Relaxed structures: Pb6S5Se

One point defect at a time was put into Pb6S5Se: S vacancy (site 1 of 3); Pb vacancy (site 3 of 3). The perfect cell has 36 atoms. Its lattice was held, and the atoms relaxed.

Pb6S5Se (P-3m1), relaxed in r2SCAN+rVV10+SOC:
{"group": "P-3m1", "cell": {"a": 4.213, "c": 20.656}, "sites": [["Pb", "2c", 0, 0, 0.247], ["Pb", "2d", "1/3", "2/3", 0.0823], ["Pb", "2d", "1/3", "2/3", 0.5885], ["S", "1a", 0, 0, 0], ["S", "2d", "1/3", "2/3", 0.3293], ["S", "2d", "1/3", "2/3", 0.8353], ["Se", "1b", 0, 0, 0.5]]}

A neutral S vacancy (site 1 of 3) in Pb6S5Se (P-3m1), 36-atom cell, relaxed in r2SCAN:
{"group": "P31m", "cell": {"a": 7.356, "c": 20.81}, "sites": [["Pb", "1a", 0, 0, 0.1555], ["Pb", "1a", 0, 0, 0.6663], ["Pb", "2b", "1/3", "2/3", 0.1565], ["Pb", "2b", "1/3", "2/3", 0.6658], ["Pb", "3c", 0, 0.3268, 0.8317], ["Pb", "3c", 0, 0.3339, 0.3343], ["Pb", "3c", 0, 0.6666, 0.5001], ["Pb", "3c", 0, 0.6719, 0.9905], ["S", "1a", 0, 0, 0.4168], ["S", "2b", "1/3", "2/3", 0.4168], ["S", "2b", "1/3", "2/3", 0.9108], ["S", "3c", 0, 0.3319, 0.583], ["S", "3c", 0, 0.3371, 0.0723], ["S", "3c", 0, 0.663, 0.7494], ["Se", "3c", 0, 0.6679, 0.2446]]}

A neutral S vacancy (site 1 of 3) in Pb6S5Se (P-3m1), 36-atom cell, relaxed in PBEsol:
{"group": "P31m", "cell": {"a": 7.267, "c": 20.563}, "sites": [["Pb", "1a", 0, 0, 0.3334], ["Pb", "1a", 0, 0, 0.8452], ["Pb", "2b", "1/3", "2/3", 0.3346], ["Pb", "2b", "1/3", "2/3", 0.8434], ["Pb", "3c", 0, 0.3281, 0.0097], ["Pb", "3c", 0, 0.3337, 0.5], ["Pb", "3c", 0, 0.6658, 0.6655], ["Pb", "3c", 0, 0.6726, 0.1684], ["S", "1a", 0, 0, 0.583], ["S", "2b", "1/3", "2/3", 0.0892], ["S", "2b", "1/3", "2/3", 0.583], ["S", "3c", 0, 0.3388, 0.2504], ["S", "3c", 0, 0.6616, 0.928], ["S", "3c", 0, 0.6693, 0.4169], ["Se", "3c", 0, 0.3311, 0.7553]]}

A neutral S vacancy (site 1 of 3) in Pb6S5Se (P-3m1), 36-atom cell, relaxed in r2SCAN+rVV10+SOC:
{"group": "P31m", "cell": {"a": 7.297, "c": 20.656}, "sites": [["Pb", "1a", 0, 0, 0.1555], ["Pb", "1a", 0, 0, 0.6654], ["Pb", "2b", "1/3", "2/3", 0.1572], ["Pb", "2b", "1/3", "2/3", 0.6651], ["Pb", "3c", 0, 0.3306, 0.8312], ["Pb", "3c", 0, 0.3351, 0.3345], ["Pb", "3c", 0, 0.6662, 0.4998], ["Pb", "3c", 0, 0.6711, 0.9909], ["S", "1a", 0, 0, 0.4176], ["S", "2b", "1/3", "2/3", 0.4167], ["S", "2b", "1/3", "2/3", 0.9105], ["S", "3c", 0, 0.3255, 0.5833], ["S", "3c", 0, 0.3455, 0.0716], ["S", "3c", 0, 0.6508, 0.7501], ["Se", "3c", 0, 0.6709, 0.2446]]}

A neutral Pb vacancy (site 3 of 3) in Pb6S5Se (P-3m1), 36-atom cell, relaxed in r2SCAN:
{"group": "P31m", "cell": {"a": 7.356, "c": 20.81}, "sites": [["Pb", "1a", 0, 0, 0.8288], ["Pb", "2b", "1/3", "2/3", 0.3352], ["Pb", "2b", "1/3", "2/3", 0.8289], ["Pb", "3c", 0, 0.3305, 0.4941], ["Pb", "3c", 0, 0.3312, 0.9959], ["Pb", "3c", 0, 0.666, 0.1638], ["Pb", "3c", 0, 0.6685, 0.6619], ["S", "1a", 0, 0, 0.0708], ["S", "1a", 0, 0, 0.5876], ["S", "2b", "1/3", "2/3", 0.0746], ["S", "2b", "1/3", "2/3", 0.5808], ["S", "3c", 0, 0.3333, 0.7469], ["S", "3c", 0, 0.6463, 0.4183], ["S", "3c", 0, 0.6668, 0.91], ["Se", "3c", 0, 0.3398, 0.2444]]}

A neutral Pb vacancy (site 3 of 3) in Pb6S5Se (P-3m1), 36-atom cell, relaxed in PBEsol:
{"group": "P31m", "cell": {"a": 7.267, "c": 20.563}, "sites": [["Pb", "1a", 0, 0, 0.1713], ["Pb", "2b", "1/3", "2/3", 0.1712], ["Pb", "2b", "1/3", "2/3", 0.6651], ["Pb", "3c", 0, 0.3325, 0.3383], ["Pb", "3c", 0, 0.3336, 0.8369], ["Pb", "3c", 0, 0.6686, 0.0042], ["Pb", "3c", 0, 0.6712, 0.5059], ["S", "1a", 0, 0, 0.4139], ["S", "1a", 0, 0, 0.9278], ["S", "2b", "1/3", "2/3", 0.4191], ["S", "2b", "1/3", "2/3", 0.9249], ["S", "3c", 0, 0.3333, 0.0896], ["S", "3c", 0, 0.351, 0.5818], ["S", "3c", 0, 0.6662, 0.2533], ["Se", "3c", 0, 0.6615, 0.7548]]}

A neutral Pb vacancy (site 3 of 3) in Pb6S5Se (P-3m1), 36-atom cell, relaxed in r2SCAN+rVV10+SOC:
{"group": "P31m", "cell": {"a": 7.297, "c": 20.656}, "sites": [["Pb", "1a", 0, 0, 0.829], ["Pb", "2b", "1/3", "2/3", 0.3356], ["Pb", "2b", "1/3", "2/3", 0.8291], ["Pb", "3c", 0, 0.3308, 0.4942], ["Pb", "3c", 0, 0.3315, 0.9962], ["Pb", "3c", 0, 0.6653, 0.1641], ["Pb", "3c", 0, 0.6683, 0.662], ["S", "1a", 0, 0, 0.0711], ["S", "1a", 0, 0, 0.587], ["S", "2b", "1/3", "2/3", 0.0744], ["S", "2b", "1/3", "2/3", 0.5802], ["S", "3c", 0, 0.3327, 0.7464], ["S", "3c", 0, 0.6492, 0.4177], ["S", "3c", 0, 0.6666, 0.9096], ["Se", "3c", 0, 0.3368, 0.2452]]}
